Ti2NbTa2C5 (C2/m)

The starting structure is that of TaC (Fm-3m), with 2/5 of the Ta replaced by Ti and 1/5 of the Ta replaced by Nb in one ordered arrangement.

We optimised the atoms and lattice with plane-wave PBE in Quantum ESPRESSO, keeping the symmetry. For comparison we relaxed it with the machine-learned potential PET-OMat-S.

Computing times, on virtual CPUs of a shared server
Method | k-points | One run
PBE (Quantum ESPRESSO) | 10×10×10 | 6.7 min on 16 CPUs
PET-OMat-S | n/a | under 1 s on 1 CPU
One run is the wall time to compute the 10-atom cell from scratch, at fixed geometry with those k-points, plus any analysis of its bands, orbitals and charges, which differs between methods.

The density of states is a broadened average over interpolated bands, and can be 20% or more from the value at the Fermi level itself. The formation energy's elemental references include diamond-cubic C. The k-mesh alone can make changes of about 3% in the density of states, so its trend here is hardly resolved.

Property | PBE | PET-OMat-S
Formation energy (eV/atom) | −0.797 | −0.761
Bulk modulus (GPa) | n/a | 279
Density of states within 0.4 eV of E_F (states/eV per atom) | 0.32 | n/a

At 0 K, PET-OMat-S finds no imaginary vibration in a supercell of 80 atoms.

The crystal is monoclinic (C2/m). Its primitive cell in extended XYZ format, in Å:
10
Lattice="0 -3.1338 0 -5.1898 1.5669 0.0035 -1.4108 1.5669 -6.663" pbc="T T T"
C -2.834 0 -5.974
C -5.662 0 -4.631
C -3.3 1.567 -3.33
C -0.938 0 -2.028
C -3.767 0 -0.686
Ti -1.865 0 -3.99
Ti -4.736 0 -2.67
Nb 0 0 0
Ta -4.228 1.567 -5.283
Ta -2.373 -1.567 -1.377